Relaxed structures: GeSi4C4Sn

Biaxial strain was applied to GeSi4C4Sn in the (10-10) plane. Positive strain is tensile. Indices refer to the conventional cell of the ordered crystal (P3m1). The atoms and the rest of the lattice relaxed, so that the only stress is the imposed one.

GeSi4C4Sn (P3m1), -2% biaxial strain in the (10-10) plane, relaxed in r2SCAN (VASP):
{"group": "Cm", "cell": {"a": 5.804, "b": 3.249, "c": 13.597, "beta": 90.37}, "sites": [["C", "2a", 0.0024, 0, 0.979], ["C", "2a", 0.1672, 0.5, 0.3355], ["C", "2a", 0.3352, 0, 0.1568], ["C", "2a", 0.4998, 0.5, 0.5113], ["Ge", "2a", 0.3274, 0, 0.7583], ["Si", "2a", 0.0001, 0, 0.3762], ["Si", "2a", 0.0017, 0, 0.8421], ["Si", "2a", 0.168, 0.5, 0.1985], ["Si", "2a", 0.3353, 0, 0.0206], ["Sn", "2a", 0.3296, 0, 0.5717]]}

GeSi4C4Sn (P3m1), -2% biaxial strain in the (10-10) plane, relaxed in PBEsol (GPAW):
{"group": "Cm", "cell": {"a": 5.789, "b": 3.225, "c": 13.721, "beta": 90.4}, "sites": [["C", "2a", 0.0038, 0, 0.9808], ["C", "2a", 0.1674, 0.5, 0.3353], ["C", "2a", 0.3361, 0, 0.1576], ["C", "2a", 0.4991, 0.5, 0.51], ["Ge", "2a", 0.3264, 0, 0.756], ["Si", "2a", 0.0025, 0, 0.8449], ["Si", "2a", 0.168, 0.5, 0.1985], ["Si", "2a", 0.3358, 0, 0.022], ["Si", "2a", 0.4994, 0.5, 0.3749], ["Sn", "2a", 0.3281, 0, 0.5699]]}

GeSi4C4Sn (P3m1), -1% biaxial strain in the (10-10) plane, relaxed in r2SCAN (VASP):
{"group": "Cm", "cell": {"a": 5.77, "b": 3.282, "c": 13.735, "beta": 90.18}, "sites": [["C", "2a", 0, 0, 0.511], ["C", "2a", 0.001, 0, 0.9787], ["C", "2a", 0.1671, 0.5, 0.3352], ["C", "2a", 0.3342, 0, 0.1565], ["Ge", "2a", 0.3303, 0, 0.7587], ["Si", "2a", 0.0002, 0, 0.3765], ["Si", "2a", 0.0005, 0, 0.8421], ["Si", "2a", 0.1674, 0.5, 0.1987], ["Si", "2a", 0.3343, 0, 0.0207], ["Sn", "2a", 0.3317, 0, 0.5719]]}

GeSi4C4Sn (P3m1), -1% biaxial strain in the (10-10) plane, relaxed in PBEsol (GPAW):
{"group": "Cm", "cell": {"a": 5.746, "b": 3.258, "c": 13.861, "beta": 90.2}, "sites": [["C", "2a", 0.0021, 0, 0.9808], ["C", "2a", 0.1671, 0.5, 0.3349], ["C", "2a", 0.3348, 0, 0.1574], ["C", "2a", 0.4995, 0.5, 0.5094], ["Ge", "2a", 0.3296, 0, 0.756], ["Si", "2a", 0.0014, 0, 0.8456], ["Si", "2a", 0.1674, 0.5, 0.1988], ["Si", "2a", 0.3346, 0, 0.0225], ["Si", "2a", 0.4997, 0.5, 0.375], ["Sn", "2a", 0.3306, 0, 0.5697]]}

GeSi4C4Sn (P3m1), +1% biaxial strain in the (10-10) plane, relaxed in r2SCAN (VASP):
{"group": "Cm", "cell": {"a": 5.71, "b": 3.348, "c": 14.013, "beta": 90.15}, "sites": [["C", "2a", 0.0003, 0, 0.4899], ["C", "2a", 0.1664, 0.5, 0.6655], ["C", "2a", 0.3324, 0, 0.844], ["C", "2a", 0.4988, 0.5, 0.0214], ["Ge", "2a", 0.3361, 0, 0.2406], ["Si", "2a", 0.166, 0.5, 0.8009], ["Si", "2a", 0.3323, 0, 0.9787], ["Si", "2a", 0.4991, 0.5, 0.1572], ["Si", "2a", 0.4999, 0.5, 0.6233], ["Sn", "2a", 0.3354, 0, 0.4285]]}

GeSi4C4Sn (P3m1), +1% biaxial strain in the (10-10) plane, relaxed in PBEsol (GPAW):
{"group": "Cm", "cell": {"a": 5.664, "b": 3.323, "c": 14.141, "beta": 90.13}, "sites": [["C", "2a", 0.0021, 0, 0.9814], ["C", "2a", 0.168, 0.5, 0.1572], ["C", "2a", 0.3334, 0, 0.3339], ["C", "2a", 0.4989, 0.5, 0.5077], ["Ge", "2a", 0.1644, 0.5, 0.7562], ["Si", "2a", 0.0016, 0, 0.8475], ["Si", "2a", 0.1681, 0.5, 0.0236], ["Si", "2a", 0.3339, 0, 0.1992], ["Si", "2a", 0.4995, 0.5, 0.3748], ["Sn", "2a", 0.1634, 0.5, 0.5684]]}

GeSi4C4Sn (P3m1), +2% biaxial strain in the (10-10) plane, relaxed in r2SCAN (VASP):
{"group": "Cm", "cell": {"a": 5.677, "b": 3.381, "c": 14.152, "beta": 90.26}, "sites": [["C", "2a", 0.0009, 0, 0.4907], ["C", "2a", 0.1663, 0.5, 0.6659], ["C", "2a", 0.3314, 0, 0.844], ["C", "2a", 0.4973, 0.5, 0.0211], ["Ge", "2a", 0.3387, 0, 0.2403], ["Si", "2a", 0, 0, 0.6235], ["Si", "2a", 0.1652, 0.5, 0.8008], ["Si", "2a", 0.331, 0, 0.9781], ["Si", "2a", 0.4978, 0.5, 0.1563], ["Sn", "2a", 0.3381, 0, 0.4293]]}

GeSi4C4Sn (P3m1), +2% biaxial strain in the (10-10) plane, relaxed in PBEsol (GPAW):
{"group": "Cm", "cell": {"a": 5.631, "b": 3.356, "c": 14.281, "beta": 90.36}, "sites": [["C", "2a", 0.0005, 0, 0.4933], ["C", "2a", 0.1658, 0.5, 0.6667], ["C", "2a", 0.3311, 0, 0.8429], ["C", "2a", 0.4974, 0.5, 0.0181], ["Ge", "2a", 0.339, 0, 0.243], ["Si", "2a", 0.0001, 0, 0.6254], ["Si", "2a", 0.1655, 0.5, 0.8006], ["Si", "2a", 0.3317, 0, 0.9759], ["Si", "2a", 0.4978, 0.5, 0.1516], ["Sn", "2a", 0.3377, 0, 0.4325]]}

GeSi4C4Sn (P3m1), +2% biaxial strain in the (10-10) plane, other dimensions held, relaxed in r2SCAN (VASP):
{"group": "Cm", "cell": {"a": 5.742, "b": 3.381, "c": 14.152, "beta": 90.0}, "sites": [["C", "2a", 0.0012, 0, 0.4902], ["C", "2a", 0.1668, 0.5, 0.6657], ["C", "2a", 0.3322, 0, 0.8441], ["C", "2a", 0.498, 0.5, 0.0214], ["Ge", "2a", 0.3356, 0, 0.2399], ["Si", "2a", 0.0003, 0, 0.6232], ["Si", "2a", 0.1657, 0.5, 0.8008], ["Si", "2a", 0.3314, 0, 0.9785], ["Si", "2a", 0.4982, 0.5, 0.1571], ["Sn", "2a", 0.3372, 0, 0.4291]]}

GeSi4C4Sn (P3m1), +2% biaxial strain in the (10-10) plane, other dimensions held, relaxed in PBEsol (GPAW):
{"group": "Cm", "cell": {"a": 5.699, "b": 3.356, "c": 14.281, "beta": 90.0}, "sites": [["C", "2a", 0.0033, 0, 0.4929], ["C", "2a", 0.1676, 0.5, 0.6665], ["C", "2a", 0.3318, 0, 0.843], ["C", "2a", 0.4962, 0.5, 0.0184], ["Ge", "2a", 0.3339, 0, 0.2425], ["Si", "2a", 0.0017, 0, 0.6253], ["Si", "2a", 0.166, 0.5, 0.8007], ["Si", "2a", 0.3305, 0, 0.9761], ["Si", "2a", 0.4962, 0.5, 0.1521], ["Sn", "2a", 0.3395, 0, 0.4326]]}
